Relaxed structures: Co6NiPd

The Pd and Ni atoms of Co6NiPd were arranged in different patterns on the sites that they share. All patterns used one cell of 24 atoms with 6 of these sites, and the atoms and the lattice relaxed.

Co6NiPd (Pm), spin-polarized, relaxed in r2SCAN:
{"group": "Pm", "cell": {"a": 2.534, "b": 8.19, "c": 4.346, "beta": 90.04}, "sites": [["Co", "1a", 0.4985, 0, 0.505], ["Co", "1a", 0.9986, 0, 0.9966], ["Co", "2c", 0.0005, 0.2443, 0.6605], ["Co", "2c", 0.5005, 0.2378, 0.1693], ["Ni", "1b", 0.5004, 0.5, 0.5015], ["Pd", "1b", 0.0004, 0.5, 0.0039]]}

Co6NiPd (Pm), spin-polarized, relaxed in PBEsol:
{"group": "Pm", "cell": {"a": 2.519, "b": 8.089, "c": 4.319, "beta": 90.14}, "sites": [["Co", "1a", 0.5, 0, 0.5041], ["Co", "1a", 0.9999, 0, 0.9991], ["Co", "2c", 0.0003, 0.2437, 0.66], ["Co", "2c", 0.5001, 0.2382, 0.1699], ["Ni", "1b", 0.4997, 0.5, 0.5009], ["Pd", "1b", 0.9996, 0.5, 0.0027]]}

Co6NiPd (Pm), Pm order with 67% unlike pairs, spin-polarized, relaxed in r2SCAN:
{"group": "Pm", "cell": {"a": 5.038, "b": 8.194, "c": 6.676, "beta": 101.01}, "sites": [["Co", "1a", 0.164, 0, 0.6655], ["Co", "1a", 0.337, 0, 0.3312], ["Co", "1a", 0.5024, 0, 0.9997], ["Co", "1a", 0.6699, 0, 0.6667], ["Co", "1a", 0.8312, 0, 0.3342], ["Co", "1a", 0.996, 0, 0.9989], ["Co", "2c", 0.0543, 0.2389, 0.2252], ["Co", "2c", 0.2239, 0.2388, 0.8915], ["Co", "2c", 0.3929, 0.2378, 0.5563], ["Co", "2c", 0.562, 0.2433, 0.2185], ["Co", "2c", 0.7166, 0.2433, 0.8855], ["Co", "2c", 0.884, 0.2444, 0.5539], ["Ni", "1b", 0.5021, 0.5, 0.999], ["Ni", "1b", 0.6673, 0.5, 0.6669], ["Ni", "1b", 0.8336, 0.5, 0.3349], ["Pd", "1b", 0.1694, 0.5, 0.6678], ["Pd", "1b", 0.3454, 0.5, 0.3332], ["Pd", "1b", 0.9906, 0.5, 0.0022]]}

Co6NiPd (Pm), Pm order with 67% unlike pairs, spin-polarized, relaxed in PBEsol:
{"group": "Pm", "cell": {"a": 5.013, "b": 8.092, "c": 6.631, "beta": 101.04}, "sites": [["Co", "1a", 0.1657, 0, 0.666], ["Co", "1a", 0.3367, 0, 0.3319], ["Co", "1a", 0.5019, 0, 0], ["Co", "1a", 0.6694, 0, 0.6672], ["Co", "1a", 0.833, 0, 0.3345], ["Co", "1a", 0.9978, 0, 0.9997], ["Co", "2c", 0.0541, 0.2388, 0.2252], ["Co", "2c", 0.2241, 0.2388, 0.8914], ["Co", "2c", 0.393, 0.2382, 0.5562], ["Co", "2c", 0.562, 0.2429, 0.2184], ["Co", "2c", 0.7161, 0.2429, 0.8855], ["Co", "2c", 0.8838, 0.2436, 0.5539], ["Ni", "1b", 0.5018, 0.5, 0.9984], ["Ni", "1b", 0.667, 0.5, 0.6667], ["Ni", "1b", 0.8332, 0.5, 0.3349], ["Pd", "1b", 0.1684, 0.5, 0.6672], ["Pd", "1b", 0.3451, 0.5, 0.3325], ["Pd", "1b", 0.9901, 0.5, 0.0019]]}

Co6NiPd (Pm), Pm order with 56% unlike pairs, spin-polarized, relaxed in r2SCAN:
{"group": "Pm", "cell": {"a": 5.062, "b": 8.192, "c": 6.648, "beta": 100.98}, "sites": [["Co", "1a", 0.1671, 0, 0.6655], ["Co", "1a", 0.336, 0, 0.3338], ["Co", "1a", 0.4995, 0, 0.9978], ["Co", "1a", 0.6657, 0, 0.6652], ["Co", "1a", 0.8317, 0, 0.3354], ["Co", "1a", 0.9991, 0, 0.9954], ["Co", "2c", 0.0556, 0.2352, 0.222], ["Co", "2c", 0.2269, 0.2424, 0.8872], ["Co", "2c", 0.3906, 0.2429, 0.5592], ["Co", "2c", 0.5559, 0.2399, 0.2192], ["Co", "2c", 0.7176, 0.2424, 0.8869], ["Co", "2c", 0.8907, 0.2438, 0.5621], ["Ni", "1b", 0.1754, 0.5, 0.6703], ["Ni", "1b", 0.4985, 0.5, 0.9913], ["Ni", "1b", 0.6609, 0.5, 0.6706], ["Pd", "1b", 0.3361, 0.5, 0.3357], ["Pd", "1b", 0.8342, 0.5, 0.3385], ["Pd", "1b", 0.9975, 0.5, 0.9892]]}

Co6NiPd (Pm), Pm order with 56% unlike pairs, spin-polarized, relaxed in PBEsol:
{"group": "Pm", "cell": {"a": 5.035, "b": 8.091, "c": 6.603, "beta": 100.99}, "sites": [["Co", "1a", 0.1674, 0, 0.6656], ["Co", "1a", 0.3355, 0, 0.3342], ["Co", "1a", 0.5001, 0, 0.9983], ["Co", "1a", 0.6663, 0, 0.6657], ["Co", "1a", 0.8329, 0, 0.3354], ["Co", "1a", 0.9995, 0, 0.9962], ["Co", "2c", 0.0554, 0.2355, 0.2216], ["Co", "2c", 0.2271, 0.2423, 0.8873], ["Co", "2c", 0.3903, 0.2427, 0.559], ["Co", "2c", 0.5558, 0.2392, 0.219], ["Co", "2c", 0.7172, 0.2423, 0.8872], ["Co", "2c", 0.8907, 0.2434, 0.5621], ["Ni", "1b", 0.175, 0.5, 0.6698], ["Ni", "1b", 0.4985, 0.5, 0.9916], ["Ni", "1b", 0.6606, 0.5, 0.6702], ["Pd", "1b", 0.336, 0.5, 0.3351], ["Pd", "1b", 0.8339, 0.5, 0.3383], ["Pd", "1b", 0.9972, 0.5, 0.989]]}
